Relaxed structures: Cr2CN

Biaxial strain was applied to Cr2CN in the (10-10) plane. Positive strain is tensile. The atoms and the rest of the lattice relaxed, so that the only stress is the imposed one.

Cr2CN (P-6m2), relaxed in PBEsol (VASP):
{"group": "P-6m2", "cell": {"a": 2.667, "c": 10.314}, "sites": [["C", "2g", 0, 0, 0.1256], ["Cr", "1e", "2/3", "1/3", 0], ["Cr", "1f", "2/3", "1/3", 0.5], ["Cr", "2i", "2/3", "1/3", 0.2515], ["N", "2h", "1/3", "2/3", 0.3779]]}

Cr2CN (P-6m2), -1.2% biaxial strain in the (10-10) plane, relaxed in PBEsol (VASP):
{"group": "Amm2", "cell": {"a": 10.19, "b": 2.635, "c": 4.65}, "sites": [["C", "4c", 0.1255, 0, 0.9982], ["Cr", "2a", 0, 0, 0.6663], ["Cr", "2b", 0.5, 0, 0.6676], ["Cr", "4c", 0.2515, 0, 0.6666], ["N", "4c", 0.3777, 0, 0.3349]]}

Cr2CN (P-6m2), +1.2% biaxial strain in the (10-10) plane, relaxed in PBEsol (VASP):
{"group": "Amm2", "cell": {"a": 10.438, "b": 2.699, "c": 4.59}, "sites": [["C", "4c", 0.1257, 0, 0.9984], ["Cr", "2a", 0, 0, 0.333], ["Cr", "2b", 0.5, 0, 0.3341], ["Cr", "4c", 0.2515, 0, 0.3334], ["N", "4c", 0.3782, 0, 0.6679]]}

Cr2CN (P-6m2), +2.4% biaxial strain in the (10-10) plane, relaxed in PBEsol (VASP):
{"group": "Amm2", "cell": {"a": 10.561, "b": 2.731, "c": 4.562}, "sites": [["C", "4c", 0.1258, 0, 0.0029], ["Cr", "2a", 0, 0, 0.6673], ["Cr", "2b", 0.5, 0, 0.6652], ["Cr", "4c", 0.2515, 0, 0.6665], ["N", "4c", 0.3785, 0, 0.3311]]}

Cr2CN (P-6m2), +2.4% biaxial strain in the (10-10) plane, other dimensions held, relaxed in PBEsol (VASP):
{"group": "Amm2", "cell": {"a": 10.561, "b": 2.731, "c": 4.619}, "sites": [["C", "4c", 0.1258, 0, 0.0018], ["Cr", "2a", 0, 0, 0.6671], ["Cr", "2b", 0.5, 0, 0.6656], ["Cr", "4c", 0.2514, 0, 0.6666], ["N", "4c", 0.3785, 0, 0.332]]}
